Computed properties of Rb4KI5 (Immm)

The starting structure is a calculated one from the Alexandria database (agm006102281).

Structure relaxed by PBEsol in the program VASP. Also run on that structure: the hybrid HSE06 (VASP). Relaxed separately: the machine-learned potential PET-OMat-S+D3(BJ) and r2SCAN (VASP).

Computing times, on virtual CPUs of a shared Intel Xeon server
Method | k-points | One run
PBEsol (VASP) | 5×5×5 | 3.5 min on 2 CPUs
r2SCAN (VASP) | 5×5×5 | 3.2 min on 8 CPUs
TPSSh (VASP) | 3×3×3 | 6.3 min on 16 CPUs
HSE06 (VASP) | 3×3×3 | 4.2 min on 16 CPUs
PET-OMat-S+D3(BJ) | n/a | under 1 s on 1 CPU
One run is the wall time to compute the 10-atom cell from scratch, at fixed geometry with those k-points, plus any analysis of its bands, orbitals and charges, which differs between methods.

Spin-orbit coupling is left out of the properties listed below, though the crystal holds I. The formation energy's elemental references include the I2 molecule.

The crystal is orthorhombic, Immm (No. 71), with a = 5.118 Å, b = 7.251 Å, c = 25.618 Å. Its sites are K 2a (0, 0, 0); Rb 4i (0, 0, 0.1977), 4i (0, 0, 0.4004); I 2d (0, 1/2, 0), 4j (1/2, 0, 0.0955), 4j (0, 1/2, 0.2010). K has 6 I at 3.54 to 3.63 Å; Rb has 6 I at 3.61 to 3.66 Å.

Property | PBEsol | HSE06 | PET-OMat-S+D3(BJ) | r2SCAN
Band gap (eV) | 3.79 | 4.93 | n/a | 4.45
Formation energy (eV/atom) | −1.636 | n/a | −1.750 | −1.841
Volume per atom (Å³) | 47.54 | n/a | 47.86 | 49.51
Bulk modulus (GPa) | 11 | n/a | 12 | 11
Harmonic-mean electron mass (m_e) | 0.323 | n/a | n/a | n/a
Harmonic-mean hole mass (m_e) | 1.05 | n/a | n/a | n/a
Shear modulus (GPa) | 5 | n/a | 5 | 6
Debye temperature from elasticity (K) | 113 | n/a | 112 | 117

In PBEsol the gap is direct; the valence edge is mainly I p. OFR2 in the program VASP has no result, as it failed a test of convergence.

At 0 K, PBEsol finds no imaginary vibration at the zone centre.